Tetragonal ZrSiS4 from first principles

ZrSiS4 was built from ZrSiO4 (I41/a) by replacing O by S.

We optimised the atoms and lattice with plane-wave HSE06 in VASP, keeping the symmetry. For comparison we relaxed it with r2SCAN (VASP) and the machine-learned potential SevenNet-l3i5.

Computing times, on virtual CPUs of a shared AMD EPYC server
Method | k-points | One run
HSE06 (VASP) | 3×3×3 | 7.7 min on 16 CPUs
r2SCAN (VASP) | 6×6×6 | 4 min on 4 CPUs
LAK (VASP) | 6×6×6 | 8 min on 2 CPUs
MGGAC (VASP) | 6×6×6 | 6.3 min on 2 CPUs
r2SCAN0 (VASP) | 3×3×3 | 4.7 min on 16 CPUs
SevenNet-l3i5 | n/a | under 1 s on 1 CPU
One run is the wall time to compute the 12-atom cell from scratch, at fixed geometry with those k-points, plus any analysis of its bands, orbitals and charges, which differs between methods. Semilocal runs correct the energies, forces and stresses of HSE06 (VASP) for a coarse k-mesh, and a single run's time leaves them out.

The formation energy's elemental references include the S8 molecule. The HSE06 k-mesh is coarse, which can put its gap about 0.05 eV off.

The crystal is tetragonal (I41/a). Its primitive cell in POSCAR format:
ZrSiS4
1.0
-5.8318 0 0
0 5.8318 0
2.9159 -2.9159 -6.561
S Si Zr
8 2 2
Direct
0.4132 0.8505 0.1673
0.3368 0.3995 0.3327
0.6005 0.0041 0.6673
0.1495 0.2459 0.8327
0.7541 0.3168 0.1673
0.9959 0.9332 0.3327
0.0668 0.6632 0.6673
0.6832 0.5868 0.8327
0.25 0.75 0.5
0.5 0.5 0
0.75 0.25 0.5
0 0 0

At 0 K, SevenNet-l3i5 finds no imaginary vibration in a supercell of 48 atoms.

Band gap (eV): HSE06 gives 1.44, r2SCAN gives 0.93
Formation energy (eV/atom): HSE06 gives −1.020, r2SCAN gives −1.099, SevenNet-l3i5 gives −0.883
Volume per atom (Å³): HSE06 gives 18.59, r2SCAN gives 18.91, SevenNet-l3i5 gives 19.29
Bulk modulus (GPa): SevenNet-l3i5 gives 86

In HSE06 the gap is indirect; the valence edge is mainly S p. r2SCAN0 typically makes a semiconductor's gap 0.7 eV too wide. The hybrid r2SCAN0 in the program VASP disagrees on the band gap, giving 2.39 eV. Local-orbital LDA in the program SIESTA disagrees on the band gap, giving 0.43 eV.